Sc7InN8 (I4/mmm)

The starting structure is that of ScN (Fm-3m), with 1/8 of the Sc replaced by In in one ordered arrangement.

Our DFT code relaxed the cell in HSE06, with our DFT code's soft PAW datasets, plane waves to 420 eV, Gaussian smearing of 0.02 eV. A copy was also relaxed with r2SCAN (our DFT code).

Computing times, on virtual CPUs of a shared AMD EPYC server
Method | k-points | One run
HSE06 (our DFT code) | 6×6×6 | 42 s on 6 CPUs
HSE06 (VASP) | 4×4×4 | not given
r2SCAN (our DFT code) | 6×6×6 | 54 s on 1 CPU
mBJ (VASP) | 6×6×6 | not given
TASK (VASP) | 6×6×6 | not given
HSEsol (VASP) | 3×3×3 | not given
One run is the wall time to compute the 16-atom cell from scratch, at fixed geometry with those k-points, plus any analysis of its bands, orbitals and charges, which differs between methods. Semilocal runs correct the energies, forces and stresses of HSE06 (VASP) for a coarse k-mesh, and a single run's time leaves them out.

For the thermal conductivity, force constants were fitted to randomly displaced supercells, with k-meshes of their own, for the phonons' Boltzmann equation with three-phonon, four-phonon and isotope scattering. The crystal is perfect, ordered and at its 0 K volume, and conduction and scattering by electrons are left out. With r2SCAN or PBEsol, half of about 90 measured crystals came within a fifth and nine in ten within a factor of 2, not counting the softest and most anharmonic, for which no value is given. Heat that tunnels between modes is added, by Wigner's formula. A random alloy can conduct several times less than an ordered one, and tens of times less if its masses differ widely.

Tetragonal, I4/mmm (No. 139), with a = 4.508 Å, c = 18.052 Å
N 4e (0, 0, 0.1294), 4e (0, 0, 0.3761), 4c (0, 1/2, 0), 4d (0, 1/2, 1/4)
Sc 4e (0, 0, 0.2498), 8g (0, 1/2, 0.1256), 2b (0, 0, 1/2)
In 2a (0, 0, 0)

At 0 K, PBEsol in our DFT code finds no imaginary vibration at the zone centre.

Band gap (eV): HSE06 gives 1.18, r2SCAN gives 0.62
Formation energy (eV/atom): HSE06 gives −1.785, r2SCAN gives −1.895
Volume per atom (Å³): HSE06 gives 11.46, r2SCAN gives 11.54
Mean lattice thermal conductivity at 300 K (W/(m K)): r2SCAN gives 18.4

In HSE06 the valence edge is mainly N p; the conduction edge is mainly Sc d. Local-orbital LDA in the program CP2K disagrees on the band gap, giving 0.11 eV. PBEsol in our DFT code disagrees on the band gap, giving 0.14 eV.